Relaxed structures: ScTaAl2

Films of ScTaAl2 with (100) faces were cut to different thicknesses. Each has the bulk's composition, and bare surfaces. Indices refer to the conventional cell of the ordered crystal (Pmn21). The in-plane lattice was held at the bulk's, and all atoms relaxed.

ScTaAl2 (Pmn21), relaxed in PBEsol (Quantum ESPRESSO):
{"group": "Pmn2_1", "cell": {"a": 3.764, "b": 7.443, "c": 5.219}, "sites": [["Al", "2a", 0, 0.2275, 0.8446], ["Al", "2a", 0, 0.7021, 0.6561], ["Sc", "2a", 0, 0.0637, 0.3686], ["Ta", "2a", 0, 0.5529, 0.1307]]}

ScTaAl2 (Pmn21), relaxed in PBE (CP2K):
{"group": "Pmn2_1", "cell": {"a": 3.799, "b": 7.494, "c": 5.269}, "sites": [["Al", "2a", 0, 0.227, 0.8469], ["Al", "2a", 0, 0.7011, 0.654], ["Sc", "2a", 0, 0.065, 0.3698], ["Ta", "2a", 0, 0.554, 0.1293]]}

The (100) surface of ScTaAl2 (Pmn21), 3.8 Å film, relaxed in PBEsol (Quantum ESPRESSO):
8
Lattice="7.4432 0 0 0 5.2184 0 0 0 14.8883" pbc="T T F"
Al 5.243 3.261 6.248
Al 1.73 4.596 6.336
Sc 0.557 1.969 6.77
Ta 4.182 0.611 6.962
Ta 3.261 3.22 7.926
Sc 6.886 4.578 8.118
Al 2.2 0.652 8.64
Al 5.714 1.987 8.552

The (100) surface of ScTaAl2 (Pmn21), 3.8 Å film, relaxed in PBE (CP2K):
8
Lattice="7.494 0 0 0 5.2688 0 0 0 14.8883" pbc="T T F"
Al 5.288 3.295 6.246
Al 1.731 4.641 6.338
Sc 0.557 1.987 6.747
Ta 4.209 0.615 6.961
Ta 3.285 3.25 7.927
Sc 6.937 4.621 8.141
Al 2.206 0.661 8.643
Al 5.763 2.006 8.55

The (100) surface of ScTaAl2 (Pmn21), 5.7 Å film, relaxed in PBEsol (Quantum ESPRESSO):
12
Lattice="7.4432 0 0 0 5.2184 0 0 0 16.7767" pbc="T T F"
Sc 7.263 1.169 5.928
Al 5.46 3.452 6.158
Al 1.797 4.346 6.877
Ta 4.283 0.727 7.097
Al 1.668 1.652 8.388
Al 6.24 2.088 8.388
Ta 3.841 3.467 8.388
Sc 6.823 4.715 8.388
Ta 4.283 0.727 9.68
Al 1.797 4.346 9.899
Al 5.46 3.452 10.618
Sc 7.263 1.169 10.849

The (100) surface of ScTaAl2 (Pmn21), 5.7 Å film, relaxed in PBE (CP2K):
12
Lattice="7.494 0 0 0 5.2688 0 0 0 16.7767" pbc="T T F"
Sc 7.307 1.172 5.905
Al 5.496 3.464 6.137
Al 1.82 4.433 6.871
Ta 4.312 0.725 7.085
Al 1.67 1.688 8.388
Al 6.275 2.094 8.388
Ta 3.871 3.499 8.388
Sc 6.875 4.743 8.388
Ta 4.312 0.725 9.692
Al 1.82 4.433 9.906
Al 5.496 3.464 10.639
Sc 7.307 1.172 10.872

The (100) surface of ScTaAl2 (Pmn21), 7.6 Å film, relaxed in PBEsol (Quantum ESPRESSO):
16
Lattice="7.4432 0 0 0 5.2184 0 0 0 18.665" pbc="T T F"
Sc 6.717 1.331 6.004
Al 4.412 3.522 6.141
Ta 4.223 0.892 7.116
Al 1.99 4.512 7.103
Sc 6.588 4.053 7.845
Al 1.52 1.89 7.936
Al 6.156 1.466 8.897
Ta 3.94 3.208 9.021
Ta 3.503 0.599 9.644
Al 1.287 4.075 9.768
Al 5.923 4.5 10.729
Sc 0.856 1.444 10.82
Ta 3.221 3.501 11.549
Al 5.453 1.903 11.562
Al 3.031 0.912 12.524
Sc 0.726 3.94 12.661

The (100) surface of ScTaAl2 (Pmn21), 7.6 Å film, relaxed in PBE (CP2K):
16
Lattice="7.494 0 0 0 5.2688 0 0 0 18.665" pbc="T T F"
Sc 6.805 1.349 5.979
Al 4.423 3.547 6.119
Ta 4.254 0.9 7.07
Al 2.002 4.575 7.102
Sc 6.629 4.088 7.841
Al 1.539 1.928 7.921
Al 6.189 1.471 8.882
Ta 3.958 3.218 9.045
Ta 3.536 0.584 9.62
Al 1.304 4.105 9.783
Al 5.955 4.562 10.744
Sc 0.865 1.453 10.824
Al 5.492 1.94 11.563
Ta 3.24 3.534 11.595
Al 3.071 0.913 12.546
Sc 0.689 3.984 12.686
